Relaxed structures: RbMoSeO6

A uniaxial stress strained RbMoSeO6 along [11-20]. Positive strain is tensile. Indices refer to the conventional cell of the ordered crystal (P312). The atoms and the rest of the lattice relaxed, so that the only stress is the imposed one.

RbMoSeO6 (P312), relaxed in OFR2 (VASP):
{"group": "P312", "cell": {"a": 5.154, "c": 6.144}, "sites": [["Mo", "1d", "1/3", "2/3", 0.5], ["O", "6l", 0.4112, 0.0069, 0.6795], ["Rb", "1a", 0, 0, 0], ["Se", "1f", "2/3", "1/3", 0.5]]}

RbMoSeO6 (P312), +1% uniaxial strain along [11-20], relaxed in r2SCAN (our DFT code):
{"group": "C2", "cell": {"a": 5.182, "b": 8.84, "c": 6.233, "beta": 90.47}, "sites": [["Mo", "2b", 0, 0.6668, 0.5], ["O", "4c", 0.0866, 0.4974, 0.6778], ["O", "4c", 0.1912, 0.2034, 0.6726], ["O", "4c", 0.2123, 0.8007, 0.672], ["Rb", "2a", 0, 0.9993, 0], ["Se", "2b", 0, 0.3308, 0.5]]}

RbMoSeO6 (P312), +1% uniaxial strain along [11-20], relaxed in PBEsol (our DFT code):
{"group": "C2", "cell": {"a": 5.191, "b": 8.855, "c": 6.196, "beta": 90.49}, "sites": [["Mo", "2b", 0, 0.6669, 0.5], ["O", "4c", 0.0852, 0.4989, 0.6803], ["O", "4c", 0.1939, 0.203, 0.6747], ["O", "4c", 0.2105, 0.7995, 0.6743], ["Rb", "2a", 0, 0.9995, 0], ["Se", "2b", 0, 0.3309, 0.5]]}

RbMoSeO6 (P312), +2% uniaxial strain along [11-20], relaxed in r2SCAN (our DFT code):
{"group": "C2", "cell": {"a": 5.233, "b": 8.783, "c": 6.227, "beta": 90.88}, "sites": [["Mo", "2b", 0, 0.6682, 0.5], ["O", "4c", 0.0864, 0.4973, 0.6781], ["O", "4c", 0.1936, 0.2029, 0.6728], ["O", "4c", 0.2145, 0.8007, 0.6721], ["Rb", "2a", 0, 0.9995, 0], ["Se", "2b", 0, 0.3303, 0.5]]}

RbMoSeO6 (P312), +2% uniaxial strain along [11-20], relaxed in PBEsol (our DFT code):
{"group": "C2", "cell": {"a": 5.242, "b": 8.8, "c": 6.188, "beta": 90.83}, "sites": [["Mo", "2b", 0, 0.6686, 0.5], ["O", "4c", 0.0882, 0.4976, 0.679], ["O", "4c", 0.1992, 0.2033, 0.6758], ["O", "4c", 0.213, 0.7991, 0.6752], ["Rb", "2a", 0, 0.0002, 0], ["Se", "2b", 0, 0.3312, 0.5]]}

RbMoSeO6 (P312), +2% uniaxial strain along [11-20], relaxed in OFR2 (VASP):
{"group": "C2", "cell": {"a": 5.257, "b": 8.835, "c": 6.116, "beta": 90.97}, "sites": [["Mo", "2b", 0, 0.6679, 0.5], ["O", "4c", 0.0817, 0.5002, 0.6854], ["O", "4c", 0.1952, 0.2022, 0.6778], ["O", "4c", 0.2124, 0.7993, 0.6772], ["Rb", "2a", 0, 0.9989, 0], ["Se", "2b", 0, 0.3298, 0.5]]}

RbMoSeO6 (P312), +3% uniaxial strain along [11-20], relaxed in r2SCAN (our DFT code) (doubtful):
{"group": "C2", "cell": {"a": 5.285, "b": 8.742, "c": 6.213, "beta": 91.28}, "sites": [["Mo", "2b", 0, 0.6692, 0.5], ["O", "4c", 0.0836, 0.4984, 0.6796], ["O", "4c", 0.1933, 0.2018, 0.6725], ["O", "4c", 0.216, 0.801, 0.6715], ["Rb", "2a", 0, 0.9995, 0], ["Se", "2b", 0, 0.3289, 0.5]]}

RbMoSeO6 (P312), +3% uniaxial strain along [11-20], relaxed in PBEsol (our DFT code):
{"group": "C2", "cell": {"a": 5.294, "b": 8.756, "c": 6.177, "beta": 91.25}, "sites": [["Mo", "2b", 0, 0.6693, 0.5], ["O", "4c", 0.0827, 0.4995, 0.6818], ["O", "4c", 0.1966, 0.2014, 0.6747], ["O", "4c", 0.2141, 0.7999, 0.6739], ["Rb", "2a", 0, 0, 0], ["Se", "2b", 0, 0.3292, 0.5]]}

RbMoSeO6 (P312), +3% uniaxial strain along [11-20], relaxed in OFR2 (VASP):
{"group": "C2", "cell": {"a": 5.309, "b": 8.781, "c": 6.108, "beta": 91.39}, "sites": [["Mo", "2b", 0, 0.6692, 0.5], ["O", "4c", 0.0809, 0.5003, 0.686], ["O", "4c", 0.1969, 0.2014, 0.6778], ["O", "4c", 0.2143, 0.7995, 0.677], ["Rb", "2a", 0, 0.9992, 0], ["Se", "2b", 0, 0.329, 0.5]]}

RbMoSeO6 (P312), +3% uniaxial strain along [11-20], other dimensions held, relaxed in r2SCAN (our DFT code) (doubtful):
{"group": "C2", "cell": {"a": 5.284, "b": 8.886, "c": 6.245, "beta": 90.0}, "sites": [["Mo", "2b", 0, 0.667, 0.5], ["O", "4c", 0.075, 0.5007, 0.6804], ["O", "4c", 0.1876, 0.203, 0.6714], ["O", "4c", 0.2111, 0.7993, 0.6702], ["Rb", "2a", 0, 0.999, 0], ["Se", "2b", 0, 0.3281, 0.5]]}

RbMoSeO6 (P312), +3% uniaxial strain along [11-20], other dimensions held, relaxed in PBEsol (our DFT code):
{"group": "C2", "cell": {"a": 5.293, "b": 8.901, "c": 6.207, "beta": 90.0}, "sites": [["Mo", "2b", 0, 0.6674, 0.5], ["O", "4c", 0.0751, 0.5012, 0.6819], ["O", "4c", 0.1915, 0.2028, 0.6736], ["O", "4c", 0.2094, 0.798, 0.6727], ["Rb", "2a", 0, 0.9996, 0], ["Se", "2b", 0, 0.3289, 0.5]]}

RbMoSeO6 (P312), +3% uniaxial strain along [11-20], other dimensions held, relaxed in OFR2 (VASP):
{"group": "C2", "cell": {"a": 5.308, "b": 8.927, "c": 6.143, "beta": 90.0}, "sites": [["Mo", "2b", 0, 0.6672, 0.5], ["O", "4c", 0.0726, 0.5024, 0.6862], ["O", "4c", 0.1908, 0.2026, 0.6764], ["O", "4c", 0.2092, 0.7978, 0.6754], ["Rb", "2a", 0, 0.9987, 0], ["Se", "2b", 0, 0.3284, 0.5]]}
